Relaxed structures: LiMnF4

Films of LiMnF4 with (010) faces were cut to different thicknesses. Each has the bulk's composition, and bare surfaces. The in-plane lattice was held at the bulk's, and all atoms relaxed.

LiMnF4 (P21/c), spin-polarized, relaxed in HSE06:
{"group": "P2_1/c", "cell": {"a": 5.444, "b": 4.659, "c": 5.743, "beta": 113.54}, "sites": [["F", "4e", 0.1767, 0.6798, 0.8574], ["F", "4e", 0.351, 0.2191, 0.1361], ["Li", "2a", 0, 0, 0], ["Mn", "2d", 0.5, 0, 0.5]]}

LiMnF4 (P21/c), spin-polarized, relaxed in PBEsol:
{"group": "P2_1/c", "cell": {"a": 5.419, "b": 4.642, "c": 5.722, "beta": 113.58}, "sites": [["F", "4e", 0.1742, 0.6809, 0.8574], ["F", "4e", 0.3517, 0.2196, 0.1389], ["Li", "2a", 0, 0, 0], ["Mn", "2d", 0.5, 0, 0.5]]}

LiMnF4 (P21/c), spin-polarized, relaxed in r2SCAN:
{"group": "P2_1/c", "cell": {"a": 5.396, "b": 4.621, "c": 5.713, "beta": 113.57}, "sites": [["F", "4e", 0.1734, 0.6844, 0.8578], ["F", "4e", 0.3495, 0.2172, 0.1381], ["Li", "2a", 0, 0, 0], ["Mn", "2d", 0.5, 0, 0.5]]}

LiMnF4 (P21/c), spin-polarized, relaxed in r2SCAN+rVV10:
{"group": "P2_1/c", "cell": {"a": 5.362, "b": 4.591, "c": 5.687, "beta": 113.6}, "sites": [["F", "4e", 0.1723, 0.6874, 0.8575], ["F", "4e", 0.3478, 0.2166, 0.1381], ["Li", "2a", 0, 0, 0], ["Mn", "2d", 0.5, 0, 0.5]]}

The (010) surface of LiMnF4 (P21/c), 4.6 Å film, spin-polarized, relaxed in HSE06:
12
Lattice="5.7428 -0.0001 0 -2.1763 4.9911 0 0 0 17.3585" pbc="T T F"
F 1.763 0.95 6.592
F 3.152 3.264 6.579
Li -1.772 4.808 7.365
Mn 1.807 2.501 7.519
F 0.209 1.842 8.27
F 1.58 4.103 8.349
F -1.291 4.103 9.01
F 3.08 1.842 9.089
Mn -1.064 2.502 9.839
Li 1.1 4.807 9.993
F 4.634 0.95 10.767
F 0.281 3.264 10.78

The (010) surface of LiMnF4 (P21/c), 4.6 Å film, spin-polarized, relaxed in PBEsol:
12
Lattice="5.7223 0.0002 0 -2.1683 4.9663 0 0 0 17.3585" pbc="T T F"
F 1.749 0.927 6.606
F 3.171 3.211 6.58
Li -1.835 4.806 7.418
Mn 1.806 2.486 7.51
F 0.209 1.841 8.278
F 1.617 4.111 8.316
F -1.245 4.111 9.043
F 3.07 1.841 9.081
Mn -1.056 2.486 9.848
Li 1.026 4.806 9.94
F 4.611 0.927 10.752
F 0.31 3.211 10.778

The (010) surface of LiMnF4 (P21/c), 4.6 Å film, spin-polarized, relaxed in r2SCAN:
12
Lattice="5.7118 0.0033 0 -2.1616 4.9442 0 0 0 17.3585" pbc="T T F"
F 1.762 0.9 6.629
F 3.199 3.185 6.606
Li -1.843 4.795 7.43
Mn 1.803 2.476 7.514
F 0.179 1.842 8.252
F 1.613 4.114 8.304
F 3.035 1.844 9.107
F -1.243 4.113 9.054
Mn -1.053 2.475 9.845
Li 1.013 4.796 9.928
F 4.618 0.902 10.729
F 0.343 3.183 10.753

The (010) surface of LiMnF4 (P21/c), 4.6 Å film, spin-polarized, relaxed in r2SCAN+rVV10:
12
Lattice="5.6875 0.0049 0 -2.151 4.912 0 0 0 17.3585" pbc="T T F"
F 3.215 3.144 6.625
F 1.759 0.875 6.651
Mn 1.797 2.461 7.514
Li -1.86 4.769 7.454
F 0.16 1.843 8.234
F 1.62 4.112 8.283
F 3.003 1.846 9.124
F -1.224 4.109 9.076
Mn -1.047 2.458 9.845
Li 0.984 4.772 9.904
F 4.603 0.878 10.708
F 0.371 3.142 10.734

The (010) surface of LiMnF4 (P21/c), 7.0 Å film, spin-polarized, relaxed in HSE06:
18
Lattice="5.7428 -0.0001 0 -2.1763 4.9911 0 0 0 19.6796" pbc="T T F"
F 1.768 1.038 6.52
F 3.131 3.392 6.546
Li -1.767 4.899 7.37
Mn 1.799 2.579 7.466
F 0.251 1.846 8.252
F 1.575 4.137 8.365
F 3.155 1.841 8.932
F -1.15 4.115 9.002
Li 2.871 0 9.84
Mn -1.088 2.496 9.84
F 4.717 0.876 10.678
F 0.412 3.15 10.747
F 1.991 0.854 11.315
F 3.316 3.145 11.427
Mn 1.768 2.412 12.213
Li 5.333 0.092 12.31
F 0.436 1.599 13.134
F 1.798 3.953 13.16

The (010) surface of LiMnF4 (P21/c), 7.0 Å film, spin-polarized, relaxed in PBEsol:
18
Lattice="5.7223 0.0002 0 -2.1683 4.9663 0 0 0 19.6796" pbc="T T F"
F 1.752 1.015 6.533
F 3.133 3.344 6.541
Li -1.818 4.886 7.407
Mn 1.792 2.561 7.464
F 0.243 1.845 8.261
F 1.598 4.135 8.348
F 3.134 1.842 8.929
F -1.136 4.118 9.022
Li 2.861 0 9.84
Mn -1.084 2.483 9.84
F 4.69 0.848 10.658
F 0.42 3.124 10.75
F 1.956 0.831 11.331
F 3.311 3.121 11.418
Mn 1.762 2.405 12.216
Li 5.372 0.08 12.272
F 0.421 1.622 13.139
F 1.802 3.951 13.147

The (010) surface of LiMnF4 (P21/c), 7.0 Å film, spin-polarized, relaxed in r2SCAN:
18
Lattice="5.7118 0.0033 0 -2.1616 4.9442 0 0 0 19.6796" pbc="T T F"
F 1.754 0.981 6.56
F 3.155 3.307 6.561
Li -1.831 4.862 7.418
Mn 1.786 2.544 7.47
F 0.211 1.844 8.249
F 1.598 4.134 8.341
F 3.095 1.835 8.96
F -1.143 4.113 9.03
Li 2.856 0.002 9.84
Mn -1.081 2.472 9.84
F 4.693 0.835 10.65
F 0.455 3.112 10.719
F 1.952 0.813 11.339
F 3.339 3.104 11.43
Mn 1.764 2.403 12.209
Li 5.382 0.085 12.262
F 0.396 1.641 13.119
F 1.797 3.967 13.119

The (010) surface of LiMnF4 (P21/c), 7.0 Å film, spin-polarized, relaxed in r2SCAN+rVV10:
18
Lattice="5.6875 0.0049 0 -2.151 4.912 0 0 0 19.6796" pbc="T T F"
F 1.751 0.953 6.584
F 3.164 3.266 6.578
Li -1.845 4.833 7.437
Mn 1.777 2.527 7.475
F 0.186 1.842 8.236
F 1.596 4.129 8.326
F 3.056 1.833 8.986
F -1.144 4.104 9.048
Li 2.844 0.002 9.84
Mn -1.076 2.456 9.84
F 4.68 0.813 10.632
F 0.481 3.084 10.693
F 1.941 0.788 11.353
F 3.35 3.075 11.444
Li 5.381 0.084 12.243
Mn 1.76 2.39 12.205
F 0.372 1.651 13.101
F 1.786 3.963 13.095

The (010) surface of LiMnF4 (P21/c), 9.3 Å film, spin-polarized, relaxed in HSE06:
24
Lattice="5.7428 -0.0001 0 -2.1763 4.9911 0 0 0 22.0006" pbc="T T F"
F 1.756 1.01 6.468
F 3.115 3.36 6.502
Li -1.764 4.86 7.311
Mn 1.801 2.537 7.437
F 0.258 1.796 8.229
F 1.585 4.081 8.359
F 3.16 1.769 8.884
F -1.161 4.068 8.927
Mn 4.657 2.459 9.781
Li 0.747 4.962 9.859
F 4.704 0.867 10.667
F 0.364 3.168 10.727
F 1.833 0.868 11.334
F 3.236 3.168 11.273
Li -2.124 4.962 12.142
Mn 1.785 2.459 12.22
F 0.288 1.769 13.117
F 1.71 4.068 13.073
F -1.286 4.081 13.641
F 3.129 1.796 13.772
Mn -1.071 2.537 14.564
Li 1.107 4.86 14.689
F 4.628 1.01 15.533
F 0.244 3.36 15.498

The (010) surface of LiMnF4 (P21/c), 9.3 Å film, spin-polarized, relaxed in PBEsol:
24
Lattice="5.7223 0.0002 0 -2.1683 4.9663 0 0 0 22.0006" pbc="T T F"
F 1.737 0.991 6.484
F 3.119 3.317 6.502
Mn 1.796 2.522 7.44
Li -1.814 4.851 7.358
F 0.256 1.796 8.25
F 1.615 4.08 8.353
F 3.15 1.768 8.877
F -1.133 4.076 8.955
Mn 4.644 2.448 9.788
Li 0.725 4.939 9.852
F 4.682 0.843 10.66
F 0.378 3.133 10.738
F 1.821 0.843 11.34
F 3.239 3.133 11.263
Li -2.136 4.939 12.148
Mn 1.783 2.448 12.212
F 1.729 4.076 13.045
F 0.289 1.768 13.124
F -1.246 4.08 13.647
F 3.117 1.796 13.751
Mn -1.065 2.522 14.561
Li 1.047 4.851 14.643
F 4.599 0.991 15.516
F 0.258 3.317 15.498

The (010) surface of LiMnF4 (P21/c), 9.3 Å film, spin-polarized, relaxed in r2SCAN:
24
Lattice="5.7118 0.0033 0 -2.1616 4.9442 0 0 0 22.0006" pbc="T T F"
F 1.745 0.96 6.511
F 3.144 3.285 6.522
Mn 1.794 2.509 7.447
Li -1.823 4.831 7.37
F 0.23 1.796 8.241
F 1.618 4.081 8.348
F 3.115 1.766 8.909
F -1.136 4.073 8.966
Mn 4.636 2.444 9.795
Li 0.722 4.922 9.847
F 4.684 0.835 10.662
F 0.411 3.128 10.718
F 1.828 0.833 11.339
F 3.267 3.13 11.283
Mn 1.78 2.442 12.205
Li -2.134 4.921 12.153
F 1.72 4.074 13.035
F 0.259 1.764 13.092
F -1.238 4.08 13.652
F 3.086 1.798 13.76
Mn -1.062 2.507 14.553
Li 1.033 4.833 14.63
F 4.601 0.962 15.489
F 0.288 3.284 15.478

The (010) surface of LiMnF4 (P21/c), 9.3 Å film, spin-polarized, relaxed in r2SCAN+rVV10:
24
Lattice="5.6875 0.0049 0 -2.151 4.912 0 0 0 22.0006" pbc="T T F"
F 1.744 0.933 6.539
F 3.156 3.245 6.542
Li -1.834 4.802 7.394
Mn 1.787 2.492 7.455
F 0.209 1.795 8.235
F 1.618 4.076 8.338
F 3.079 1.764 8.936
F -1.134 4.065 8.989
Mn 4.618 2.43 9.801
Li 0.716 4.893 9.847
F 4.673 0.816 10.653
F 0.437 3.103 10.7
F 1.829 0.814 11.347
F 3.281 3.105 11.301
Mn 1.774 2.428 12.199
Li -2.128 4.891 12.153
F 1.71 4.068 13.012
F 0.235 1.761 13.064
F -1.226 4.074 13.662
F 3.053 1.797 13.766
Mn -1.057 2.489 14.546
Li 1.01 4.804 14.606
F 4.587 0.935 15.462
F 0.312 3.242 15.458
